Relaxed structures: Bi2Ge2O7

A uniaxial stress strained Bi2Ge2O7 along [001]. Positive strain is tensile. The atoms and the rest of the lattice relaxed, so that the only stress is the imposed one.

Bi2Ge2O7 (Fd-3m), -1.2% uniaxial strain along [001], relaxed in HSE06 (VASP):
{"group": "I4_1/amd", "origin": 2, "cell": {"a": 7.195, "c": 10.016}, "sites": [["Bi", "8c", 0, 0, 0], ["Ge", "8d", 0, 0, 0.5], ["O", "4a", 0, 0.25, 0.875], ["O", "8e", 0, 0.25, 0.1783], ["O", "16g", 0.1957, 0.0543, 0.375]]}

Bi2Ge2O7 (Fd-3m), -1.2% uniaxial strain along [001], relaxed in PBEsol (VASP):
{"group": "I4_1/amd", "origin": 2, "cell": {"a": 7.219, "c": 10.05}, "sites": [["Bi", "8c", 0, 0, 0], ["Ge", "8d", 0, 0, 0.5], ["O", "4a", 0, 0.25, 0.875], ["O", "8e", 0, 0.25, 0.1775], ["O", "16g", 0.1967, 0.0533, 0.375]]}

Bi2Ge2O7 (Fd-3m), -1.2% uniaxial strain along [001], relaxed in r2SCAN (VASP):
{"group": "I4_1/amd", "origin": 2, "cell": {"a": 7.219, "c": 10.05}, "sites": [["Bi", "8c", 0, 0, 0], ["Ge", "8d", 0, 0, 0.5], ["O", "4a", 0, 0.25, 0.875], ["O", "8e", 0, 0.25, 0.1785], ["O", "16g", 0.1957, 0.0543, 0.375]]}

Bi2Ge2O7 (Fd-3m), +1.2% uniaxial strain along [001], relaxed in HSE06 (VASP):
{"group": "I4_1/amd", "origin": 2, "cell": {"a": 7.143, "c": 10.259}, "sites": [["Bi", "8c", 0, 0, 0], ["Ge", "8d", 0, 0, 0.5], ["O", "4a", 0, 0.25, 0.875], ["O", "8e", 0, 0.25, 0.1796], ["O", "16g", 0.1964, 0.0536, 0.375]]}

Bi2Ge2O7 (Fd-3m), +1.2% uniaxial strain along [001], relaxed in PBEsol (VASP):
{"group": "I4_1/amd", "origin": 2, "cell": {"a": 7.168, "c": 10.294}, "sites": [["Bi", "8c", 0, 0, 0], ["Ge", "8d", 0, 0, 0.5], ["O", "4a", 0, 0.25, 0.875], ["O", "8e", 0, 0.25, 0.1786], ["O", "16g", 0.1973, 0.0527, 0.375]]}

Bi2Ge2O7 (Fd-3m), +1.2% uniaxial strain along [001], relaxed in r2SCAN (VASP):
{"group": "I4_1/amd", "origin": 2, "cell": {"a": 7.167, "c": 10.294}, "sites": [["Bi", "8c", 0, 0, 0], ["Ge", "8d", 0, 0, 0.5], ["O", "4a", 0, 0.25, 0.875], ["O", "8e", 0, 0.25, 0.1797], ["O", "16g", 0.1963, 0.0537, 0.375]]}

Bi2Ge2O7 (Fd-3m), +2.4% uniaxial strain along [001], relaxed in HSE06 (VASP):
{"group": "I4_1/amd", "origin": 2, "cell": {"a": 7.119, "c": 10.381}, "sites": [["Bi", "8c", 0, 0, 0], ["Ge", "8d", 0, 0, 0.5], ["O", "4a", 0, 0.25, 0.875], ["O", "8e", 0, 0.25, 0.1804], ["O", "16g", 0.1967, 0.0533, 0.375]]}

Bi2Ge2O7 (Fd-3m), +2.4% uniaxial strain along [001], relaxed in PBEsol (VASP):
{"group": "I4_1/amd", "origin": 2, "cell": {"a": 7.143, "c": 10.416}, "sites": [["Bi", "8c", 0, 0, 0], ["Ge", "8d", 0, 0, 0.5], ["O", "4a", 0, 0.25, 0.875], ["O", "8e", 0, 0.25, 0.1792], ["O", "16g", 0.1975, 0.0525, 0.375]]}

Bi2Ge2O7 (Fd-3m), +2.4% uniaxial strain along [001], relaxed in r2SCAN (VASP):
{"group": "I4_1/amd", "origin": 2, "cell": {"a": 7.142, "c": 10.416}, "sites": [["Bi", "8c", 0, 0, 0], ["Ge", "8d", 0, 0, 0.5], ["O", "4a", 0, 0.25, 0.875], ["O", "8e", 0, 0.25, 0.1804], ["O", "16g", 0.1966, 0.0534, 0.375]]}

Bi2Ge2O7 (Fd-3m), +2.4% uniaxial strain along [001], other dimensions held, relaxed in HSE06 (VASP):
{"group": "I4_1/amd", "origin": 2, "cell": {"a": 7.168, "c": 10.381}, "sites": [["Bi", "8c", 0, 0, 0], ["Ge", "8d", 0, 0, 0.5], ["O", "4a", 0, 0.25, 0.875], ["O", "8e", 0, 0.25, 0.1801], ["O", "16g", 0.1966, 0.0534, 0.375]]}

Bi2Ge2O7 (Fd-3m), +2.4% uniaxial strain along [001], other dimensions held, relaxed in PBEsol (VASP):
{"group": "I4_1/amd", "origin": 2, "cell": {"a": 7.193, "c": 10.416}, "sites": [["Bi", "8c", 0, 0, 0], ["Ge", "8d", 0, 0, 0.5], ["O", "4a", 0, 0.25, 0.875], ["O", "8e", 0, 0.25, 0.179], ["O", "16g", 0.1975, 0.0525, 0.375]]}

Bi2Ge2O7 (Fd-3m), +2.4% uniaxial strain along [001], other dimensions held, relaxed in r2SCAN (VASP):
{"group": "I4_1/amd", "origin": 2, "cell": {"a": 7.193, "c": 10.416}, "sites": [["Bi", "8c", 0, 0, 0], ["Ge", "8d", 0, 0, 0.5], ["O", "4a", 0, 0.25, 0.875], ["O", "8e", 0, 0.25, 0.1802], ["O", "16g", 0.1965, 0.0535, 0.375]]}
